Relaxed structures: AlVO4

In AlVO4, every V atom was replaced by P, As or Nb. Each began in the structure of AlVO4, and the atoms and the lattice relaxed within its symmetry.

AlVO4 (F-43m), relaxed in BLYP (VASP):
{"group": "F-43m", "cell": {"a": 8.075}, "sites": [["Al", "4d", 0.25, 0.25, 0.75], ["O", "16e", 0.1236, 0.1236, 0.8763], ["V", "4a", 0, 0, 0]]}

AlVO4 (F-43m), relaxed in r2SCAN+D3(BJ)-ATM (our DFT code):
{"group": "F-43m", "cell": {"a": 7.942}, "sites": [["Al", "4d", 0.25, 0.25, 0.75], ["O", "16e", 0.1233, 0.1233, 0.8767], ["V", "4a", 0, 0, 0]]}

AlVO4 (F-43m), relaxed in B1WC (VASP):
{"group": "F-43m", "cell": {"a": 7.921}, "sites": [["Al", "4d", 0.25, 0.25, 0.75], ["O", "16e", 0.1231, 0.1231, 0.8769], ["V", "4a", 0, 0, 0]]}

AlPO4 (F-43m), unstable to distortion according to a learned potential, relaxed in HSE06 (our DFT code):
{"group": "F-43m", "cell": {"a": 7.486}, "sites": [["Al", "4d", 0.25, 0.25, 0.75], ["O", "16e", 0.117, 0.117, 0.883], ["P", "4a", 0, 0, 0]]}

AlPO4 (F-43m), unstable to distortion according to a learned potential, relaxed in PBEsol (our DFT code):
{"group": "F-43m", "cell": {"a": 7.518}, "sites": [["Al", "4d", 0.25, 0.25, 0.75], ["O", "16e", 0.1172, 0.1172, 0.8828], ["P", "4a", 0, 0, 0]]}

AlPO4 (F-43m), unstable to distortion according to a learned potential, relaxed in r2SCAN (our DFT code):
{"group": "F-43m", "cell": {"a": 7.491}, "sites": [["Al", "4d", 0.25, 0.25, 0.75], ["O", "16e", 0.1171, 0.1171, 0.8829], ["P", "4a", 0, 0, 0]]}

AlPO4 (F-43m), unstable to distortion according to a learned potential, relaxed in BLYP (VASP):
{"group": "F-43m", "cell": {"a": 7.57}, "sites": [["Al", "4d", 0.25, 0.25, 0.75], ["O", "16e", 0.1169, 0.1169, 0.8831], ["P", "4a", 0, 0, 0]]}

AlPO4 (F-43m), unstable to distortion according to a learned potential, relaxed in r2SCAN+D3(BJ)-ATM (our DFT code):
{"group": "F-43m", "cell": {"a": 7.483}, "sites": [["Al", "4d", 0.25, 0.25, 0.75], ["O", "16e", 0.1171, 0.1171, 0.8829], ["P", "4a", 0, 0, 0]]}

AlPO4 (F-43m), unstable to distortion according to a learned potential, relaxed in B1WC (VASP):
{"group": "F-43m", "cell": {"a": 7.469}, "sites": [["Al", "4d", 0.25, 0.25, 0.75], ["O", "16e", 0.117, 0.117, 0.883], ["P", "4a", 0, 0, 0]]}

AlAsO4 (F-43m), unstable to distortion according to a learned potential, relaxed in BLYP (VASP):
{"group": "F-43m", "cell": {"a": 7.944}, "sites": [["Al", "4d", 0.25, 0.25, 0.75], ["As", "4a", 0, 0, 0], ["O", "16e", 0.1229, 0.1229, 0.8771]]}

AlAsO4 (F-43m), unstable to distortion according to a learned potential, relaxed in r2SCAN+D3(BJ)-ATM (our DFT code):
{"group": "F-43m", "cell": {"a": 7.802}, "sites": [["Al", "4d", 0.25, 0.25, 0.75], ["As", "4a", 0, 0, 0], ["O", "16e", 0.1224, 0.1224, 0.8776]]}

AlAsO4 (F-43m), unstable to distortion according to a learned potential, relaxed in B1WC (VASP):
{"group": "F-43m", "cell": {"a": 7.811}, "sites": [["Al", "4d", 0.25, 0.25, 0.75], ["As", "4a", 0, 0, 0], ["O", "16e", 0.1227, 0.1227, 0.8773]]}

AlNbO4 (F-43m), relaxed in BLYP (VASP):
{"group": "F-43m", "cell": {"a": 8.416}, "sites": [["Al", "4d", 0.25, 0.25, 0.75], ["Nb", "4a", 0, 0, 0], ["O", "16e", 0.1287, 0.1287, 0.8713]]}

AlNbO4 (F-43m), relaxed in r2SCAN+D3(BJ)-ATM (our DFT code):
{"group": "F-43m", "cell": {"a": 8.265}, "sites": [["Al", "4d", 0.25, 0.25, 0.75], ["Nb", "4a", 0, 0, 0], ["O", "16e", 0.1281, 0.1281, 0.8719]]}

AlNbO4 (F-43m), relaxed in B1WC (VASP):
{"group": "F-43m", "cell": {"a": 8.238}, "sites": [["Al", "4d", 0.25, 0.25, 0.75], ["Nb", "4a", 0, 0, 0], ["O", "16e", 0.1278, 0.1278, 0.8722]]}

AlPO4 (F-43m), held on the lattice of AlVO4, relaxed in HSE06 (our DFT code):
{"group": "F-43m", "cell": {"a": 7.925}, "sites": [["Al", "4d", 0.25, 0.25, 0.75], ["O", "16e", 0.1143, 0.1143, 0.8857], ["P", "4a", 0, 0, 0]]}

AlPO4 (F-43m), held on the lattice of AlVO4, relaxed in PBEsol (our DFT code):
{"group": "F-43m", "cell": {"a": 7.964}, "sites": [["Al", "4d", 0.25, 0.25, 0.75], ["O", "16e", 0.1146, 0.1146, 0.8854], ["P", "4a", 0, 0, 0]]}

AlPO4 (F-43m), held on the lattice of AlVO4, relaxed in r2SCAN (our DFT code):
{"group": "F-43m", "cell": {"a": 7.948}, "sites": [["Al", "4d", 0.25, 0.25, 0.75], ["O", "16e", 0.1143, 0.1143, 0.8857], ["P", "4a", 0, 0, 0]]}

AlPO4 (F-43m), held on the lattice of AlVO4, relaxed in BLYP (VASP):
{"group": "F-43m", "cell": {"a": 8.075}, "sites": [["Al", "4d", 0.25, 0.25, 0.75], ["O", "16e", 0.1142, 0.1142, 0.8858], ["P", "4a", 0, 0, 0]]}

AlPO4 (F-43m), held on the lattice of AlVO4, relaxed in r2SCAN+D3(BJ)-ATM (our DFT code):
{"group": "F-43m", "cell": {"a": 7.944}, "sites": [["Al", "4d", 0.25, 0.25, 0.75], ["O", "16e", 0.1144, 0.1144, 0.8856], ["P", "4a", 0, 0, 0]]}

AlPO4 (F-43m), held on the lattice of AlVO4, relaxed in B1WC (VASP):
{"group": "F-43m", "cell": {"a": 7.921}, "sites": [["Al", "4d", 0.25, 0.25, 0.75], ["O", "16e", 0.1143, 0.1143, 0.8857], ["P", "4a", 0, 0, 0]]}
